PbTl2MoWO8 (R3m)

This crystal was derived from BaTl2Mo2O8 (R-3m) by replacing 50% of the Mo by W in an ordered pattern, then replacing Ba by Pb.

Method
HSE06: hybrid DFT (VASP), gave the structure
r2SCAN: meta-GGA DFT (VASP), relaxed for itself
PET-OMAD-S: machine-learned potential, relaxed for itself

Computing times, on virtual CPUs of a shared Intel Xeon server
Method | k-points | One run
HSE06 (VASP) | 3×3×3 | 28 min on 16 CPUs
r2SCAN (VASP) | 5×5×5 | 3.8 min on 6 CPUs
mBJ (VASP) | 5×5×5 | 21 min on 2 CPUs
r2SCAN50 (VASP) | 3×3×3 | 20 min on 16 CPUs
HSE06+BSE (VASP) | 4×4×4 | 24 min on 16 CPUs
PET-OMAD-S | n/a | under 1 s on 1 CPU
One run is the wall time to compute the 13-atom cell from scratch, at fixed geometry with those k-points, plus any analysis of its bands, orbitals and charges, which differs between methods. Semilocal runs correct the energies, forces and stresses of HSE06 (VASP) for a coarse k-mesh, and a single run's time leaves them out. The time of a method with +BSE in its name includes its semilocal bands and screening, but not the run whose gap it borrows.

A machine-learned potential finds that this structure, once disturbed, distorts and gains at least 16 meV per atom. Spin-orbit coupling is left out of the properties listed below, though the crystal holds Pb, Tl and W. The HSE06 k-mesh is coarse, which can put its gap about 0.05 eV off.

Properties
Band gap (eV): HSE06 gives 4.54, r2SCAN gives 3.79
Formation energy (eV/atom): HSE06 gives −1.689, r2SCAN gives −1.853
Volume per atom (Å³): HSE06 gives 18.33, r2SCAN gives 17.69, PET-OMAD-S gives 17.37
Harmonic-mean electron mass (m_e): r2SCAN gives 2.263

r2SCAN50 typically makes a semiconductor's gap 2.2 eV too wide. The hybrid r2SCAN50 in the program VASP disagrees on the band gap, giving 7.09 eV. Local-orbital BLYP in the program SIESTA disagrees on the harmonic-mean electron mass, giving 1.076 m_e. Excitons were added by the Bethe-Salpeter equation (HSE06+BSE, in VASP), on PBEsol bands moved rigidly to the gap of HSE06. In tests, such excitons' binding energies lay up to 35% above those of published calculations. The ions are held still. In a polar crystal their screening weakens the real binding, at times severalfold if it is well under 1 eV. The equation's k-mesh and limited bands can put its refractive index 5% off, or 10% near the absorption edge. HSE06's gap is often 1 to 3 eV too narrow in a wide-gap crystal, and about 1 eV in a thin film, which puts the excitons too low by as much, and an index up to 15% too high. In HSE06+BSE, the lowest direct exciton's binding energy is 0.84 eV, the lowest bright exciton's energy is 3.86 eV and the mean refractive index at 589 nm is 2.31. The binding energy counts from the smallest direct gap, and that exciton is dark or weak.

Stability
At 0 K, PET-OMAD-S finds it unstable, with imaginary vibration at the zone centre (down to 52i cm⁻¹).

Structure
The crystal is trigonal (R3m). Its primitive cell in POSCAR format:
PbTl2MoWO8
1.0
3.086 5.3451 0
-3.086 5.3451 0
0 -3.5634 7.2245
O W Mo Pb Tl
8 1 1 1 2
Direct
0.3117 0.3117 0.9351
0.6873 0.6873 0.0618
0.7392 0.2671 0.7455
0.2586 0.7368 0.254
0.7392 0.7392 0.7455
0.2586 0.2586 0.254
0.2671 0.7392 0.7455
0.7368 0.2586 0.254
0.3926 0.3926 0.1779
0.6072 0.6072 0.8217
0.0006 0.0006 0.0017
0.1929 0.1929 0.5786
0.8083 0.8083 0.4248